Relaxed structures: LaAg2

Films of LaAg2 with (110) faces were cut to different thicknesses. Each has the bulk's composition, and bare surfaces. The in-plane lattice was held at the bulk's, and all atoms relaxed.

LaAg2 (Imma), relaxed in PBEsol:
{"group": "Imma", "cell": {"a": 4.792, "b": 7.163, "c": 8.131}, "sites": [["Ag", "8h", 0, 0.0441, 0.6655], ["La", "4e", 0, 0.25, 0.0364]]}

The (110) surface of LaAg2 (Imma), 4.0 Å film, relaxed in PBEsol:
6
Lattice="5.9243 -0.0013 0 -0.3436 5.9143 0 0 0 16.6313" pbc="T T F"
Ag 1.818 2.434 6.798
La 4.729 0.738 7.249
Ag 5.647 3.877 8.077
Ag 1.872 0.206 8.554
La 2.79 3.346 9.382
Ag 5.701 1.65 9.833

The (110) surface of LaAg2 (Imma), 6.0 Å film, relaxed in PBEsol:
9
Lattice="5.9243 -0.0013 0 -0.3436 5.9143 0 0 0 18.6229" pbc="T T F"
Ag 1.753 2.26 6.666
La 4.8 0.72 7.514
Ag -0.205 3.804 8.074
Ag 1.758 0.146 8.436
La 2.812 3.206 9.311
Ag 5.743 1.975 10.187
Ag 3.584 0.229 10.549
La 0.215 5.047 11.109
Ag 1.929 2.094 11.957

The (110) surface of LaAg2 (Imma), 8.0 Å film, relaxed in PBEsol:
12
Lattice="5.9243 -0.0013 0 -0.3436 5.9143 0 0 0 20.6144" pbc="T T F"
Ag 1.904 2.337 6.742
La 4.838 0.697 7.442
Ag -0.146 3.782 8.036
Ag 1.838 0.122 8.372
La 2.897 3.185 9.465
Ag -0.104 1.954 10.143
Ag 3.638 0.301 10.471
La 0.293 4.985 11.149
Ag 1.696 2.132 12.242
Ag 3.337 4.387 12.578
La 4.62 1.556 13.172
Ag 1.286 5.833 13.873

The (110) surface of LaAg2 (Imma), 10.0 Å film, relaxed in PBEsol:
15
Lattice="5.9243 -0.0013 0 -0.3436 5.9143 0 0 0 22.606" pbc="T T F"
Ag 1.833 2.291 6.728
La 4.794 0.689 7.424
Ag -0.187 3.772 8.045
Ag 1.779 0.109 8.415
La 2.882 3.169 9.415
Ag -0.065 1.903 10.1
Ag 3.671 0.241 10.414
La 0.354 4.938 11.303
Ag 1.741 2.063 12.192
Ag 3.273 4.343 12.506
La 4.71 1.444 13.191
Ag 1.719 0.165 14.191
Ag 5.146 4.329 14.561
La 2.124 3.209 15.182
Ag 3.894 0.346 15.878
